Relaxed structures: SnGe3Si8

In SnGe3Si8, every Sn atom was replaced by C or Pb. Each began in the structure of SnGe3Si8, and the atoms and the lattice relaxed within its symmetry.

SnGe3Si8 (P3m1), relaxed in r2SCAN (our DFT code):
{"group": "P3m1", "cell": {"a": 3.949, "c": 19.407}, "sites": [["Ge", "1a", 0, 0, 0.1312], ["Ge", "1a", 0, 0, 0.7427], ["Ge", "1c", "2/3", "1/3", 0.5781], ["Si", "1a", 0, 0, 0.2553], ["Si", "1a", 0, 0, 0.6188], ["Si", "1b", "1/3", "2/3", 0.2937], ["Si", "1b", "1/3", "2/3", 0.4155], ["Si", "1b", "1/3", "2/3", 0.7835], ["Si", "1c", "2/3", "1/3", 0.0903], ["Si", "1c", "2/3", "1/3", 0.4539], ["Si", "1c", "2/3", "1/3", 0.97], ["Sn", "1b", "1/3", "2/3", 0.917]]}

SnGe3Si8 (P3m1), relaxed in PBEsol (our DFT code):
{"group": "P3m1", "cell": {"a": 3.94, "c": 19.374}, "sites": [["Ge", "1a", 0, 0, 0.1317], ["Ge", "1a", 0, 0, 0.7423], ["Ge", "1c", "2/3", "1/3", 0.5777], ["Si", "1a", 0, 0, 0.2559], ["Si", "1a", 0, 0, 0.6184], ["Si", "1b", "1/3", "2/3", 0.2939], ["Si", "1b", "1/3", "2/3", 0.4155], ["Si", "1b", "1/3", "2/3", 0.7833], ["Si", "1c", "2/3", "1/3", 0.0908], ["Si", "1c", "2/3", "1/3", 0.4535], ["Si", "1c", "2/3", "1/3", 0.9705], ["Sn", "1b", "1/3", "2/3", 0.9165]]}

SnGe3Si8 (P3m1), relaxed in LDA (CP2K):
{"group": "P3m1", "cell": {"a": 3.902, "c": 19.165}, "sites": [["Ge", "1a", 0, 0, 0.1309], ["Ge", "1a", 0, 0, 0.7429], ["Ge", "1c", "2/3", "1/3", 0.5783], ["Si", "1a", 0, 0, 0.2552], ["Si", "1a", 0, 0, 0.619], ["Si", "1b", "1/3", "2/3", 0.2936], ["Si", "1b", "1/3", "2/3", 0.4156], ["Si", "1b", "1/3", "2/3", 0.7839], ["Si", "1c", "2/3", "1/3", 0.0901], ["Si", "1c", "2/3", "1/3", 0.4541], ["Si", "1c", "2/3", "1/3", 0.9694], ["Sn", "1b", "1/3", "2/3", 0.917]]}

CGe3Si8 (P3m1), relaxed in PBEsol (our DFT code):
{"group": "P3m1", "cell": {"a": 3.767, "c": 18.531}, "sites": [["C", "1b", "1/3", "2/3", 0.9145], ["Ge", "1a", 0, 0, 0.1155], ["Ge", "1a", 0, 0, 0.7638], ["Ge", "1c", "2/3", "1/3", 0.5885], ["Si", "1a", 0, 0, 0.2447], ["Si", "1a", 0, 0, 0.6355], ["Si", "1b", "1/3", "2/3", 0.2885], ["Si", "1b", "1/3", "2/3", 0.4154], ["Si", "1b", "1/3", "2/3", 0.8121], ["Si", "1c", "2/3", "1/3", 0.0691], ["Si", "1c", "2/3", "1/3", 0.4594], ["Si", "1c", "2/3", "1/3", 0.9431]]}

PbGe3Si8 (P3m1), relaxed in PBEsol (our DFT code):
{"group": "P3m1", "cell": {"a": 3.946, "c": 19.536}, "sites": [["Ge", "1a", 0, 0, 0.1347], ["Ge", "1a", 0, 0, 0.7389], ["Ge", "1c", "2/3", "1/3", 0.5759], ["Pb", "1b", "1/3", "2/3", 0.9147], ["Si", "1a", 0, 0, 0.258], ["Si", "1a", 0, 0, 0.6159], ["Si", "1b", "1/3", "2/3", 0.2951], ["Si", "1b", "1/3", "2/3", 0.4157], ["Si", "1b", "1/3", "2/3", 0.7791], ["Si", "1c", "2/3", "1/3", 0.0941], ["Si", "1c", "2/3", "1/3", 0.4527], ["Si", "1c", "2/3", "1/3", 0.9752]]}

PbGe3Si8 (P3m1), relaxed in LDA (CP2K):
{"group": "P3m1", "cell": {"a": 3.911, "c": 19.254}, "sites": [["Ge", "1a", 0, 0, 0.1328], ["Ge", "1a", 0, 0, 0.7408], ["Ge", "1c", "2/3", "1/3", 0.5771], ["Pb", "1b", "1/3", "2/3", 0.9161], ["Si", "1a", 0, 0, 0.2566], ["Si", "1a", 0, 0, 0.6173], ["Si", "1b", "1/3", "2/3", 0.2944], ["Si", "1b", "1/3", "2/3", 0.4157], ["Si", "1b", "1/3", "2/3", 0.7811], ["Si", "1c", "2/3", "1/3", 0.0923], ["Si", "1c", "2/3", "1/3", 0.4534], ["Si", "1c", "2/3", "1/3", 0.9725]]}
